Relaxed structures: BiGa2AlN4

The Al and Ga atoms of BiGa2AlN4 were arranged in different patterns on the sites that they share. All patterns used one cell of 16 atoms with 6 of these sites, and the atoms and the lattice relaxed.

BiGa2AlN4 (C2), relaxed in HSE06 (VASP):
{"group": "C2", "cell": {"a": 6.711, "b": 9.253, "c": 4.746, "beta": 134.99}, "sites": [["Al", "2b", 0, 0.25, 0.5], ["Bi", "2a", 0, 0, 0], ["Ga", "2a", 0, 0.5, 0], ["Ga", "2b", 0, 0.75, 0.5], ["N", "4c", 0.2098, 0.3576, 0.9867], ["N", "4c", 0.223, 0.6424, 0.4327]]}

BiGa2AlN4 (started in C2), relaxed in PBEsol (VASP) (doubtful: it relaxed to a cell whose proportions differ from the given one's by over 8%):
{"group": "I-4", "cell": {"a": 4.749, "c": 9.244}, "sites": [["Al", "2d", 0, 0.5, 0.75], ["Bi", "2b", 0, 0, 0.5], ["Ga", "2a", 0, 0, 0], ["Ga", "2c", 0, 0.5, 0.25], ["N", "8g", 0.2091, 0.7785, 0.8571]]}

BiGa2AlN4 (C2), relaxed in r2SCAN (VASP):
{"group": "C2", "cell": {"a": 6.721, "b": 9.273, "c": 4.755, "beta": 134.97}, "sites": [["Al", "2b", 0, 0.75, 0.5], ["Bi", "2a", 0, 0.9999, 0], ["Ga", "2a", 0, 0.4999, 0], ["Ga", "2b", 0, 0.25, 0.5], ["N", "4c", 0.2084, 0.6432, 0.9856], ["N", "4c", 0.2226, 0.3569, 0.4308]]}

BiGa2AlN4 (Fmm2), relaxed in HSE06 (VASP):
{"group": "Fmm2", "cell": {"a": 6.752, "b": 6.755, "c": 9.133}, "sites": [["Al", "4a", 0, 0, 0.4938], ["Bi", "4a", 0, 0, 0.9937], ["Ga", "8b", 0.25, 0.25, 0.2438], ["N", "8c", 0, 0.2111, 0.3568], ["N", "8d", 0.2111, 0, 0.6308]]}

BiGa2AlN4 (started in Fmm2), relaxed in PBEsol (VASP) (doubtful: it relaxed to a cell whose proportions differ from the given one's by over 8%):
{"group": "I-42m", "cell": {"a": 4.772, "c": 9.156}, "sites": [["Al", "2a", 0, 0, 0], ["Bi", "2b", 0, 0, 0.5], ["Ga", "4d", 0, 0.5, 0.25], ["N", "8i", 0.2104, 0.2104, 0.1378]]}

BiGa2AlN4 (Fmm2), relaxed in r2SCAN (VASP):
{"group": "Fmm2", "cell": {"a": 6.768, "b": 6.771, "c": 9.144}, "sites": [["Al", "4a", 0, 0, 0.4937], ["Bi", "4a", 0, 0, 0.9937], ["Ga", "8b", 0.25, 0.25, 0.2438], ["N", "8c", 0, 0.2098, 0.3565], ["N", "8d", 0.2098, 0, 0.6311]]}

BiGa2AlN4 (Ama2), relaxed in r2SCAN (VASP):
{"group": "Ama2", "cell": {"a": 6.723, "b": 6.717, "c": 9.281}, "sites": [["Al", "4a", 0, 0, 0.5002], ["Bi", "4b", 0.25, 0.2547, 0.7491], ["Ga", "4a", 0, 0, 0.9999], ["Ga", "4b", 0.25, 0.2497, 0.2503], ["N", "4b", 0.25, 0.0398, 0.3994], ["N", "4b", 0.25, 0.4719, 0.387], ["N", "8c", 0.0347, 0.2564, 0.107]]}

BiGa2AlN4 (Aem2), relaxed in PBEsol (VASP) (doubtful: it relaxed to a cell whose proportions differ from the given one's by over 8%):
{"group": "Aem2", "cell": {"a": 6.723, "b": 6.713, "c": 9.239}, "sites": [["Al", "4a", 0, 0, 0.0007], ["Bi", "4c", 0.2491, 0.25, 0.75], ["Ga", "4b", 0.5, 0, 0.4993], ["Ga", "4c", 0.2464, 0.25, 0.2499], ["N", "4c", 0.0339, 0.25, 0.1039], ["N", "4c", 0.4646, 0.25, 0.1102], ["N", "8d", 0.2437, 0.0346, 0.393]]}

BiGa2AlN4 (Aem2), relaxed in r2SCAN (VASP):
{"group": "Aem2", "cell": {"a": 6.731, "b": 6.721, "c": 9.27}, "sites": [["Al", "4a", 0, 0, 0.0007], ["Bi", "4c", 0.2497, 0.25, 0.75], ["Ga", "4b", 0.5, 0, 0.4993], ["Ga", "4c", 0.2454, 0.25, 0.25], ["N", "4c", 0.0328, 0.25, 0.1036], ["N", "4c", 0.4639, 0.25, 0.1101], ["N", "8d", 0.2425, 0.0343, 0.3932]]}
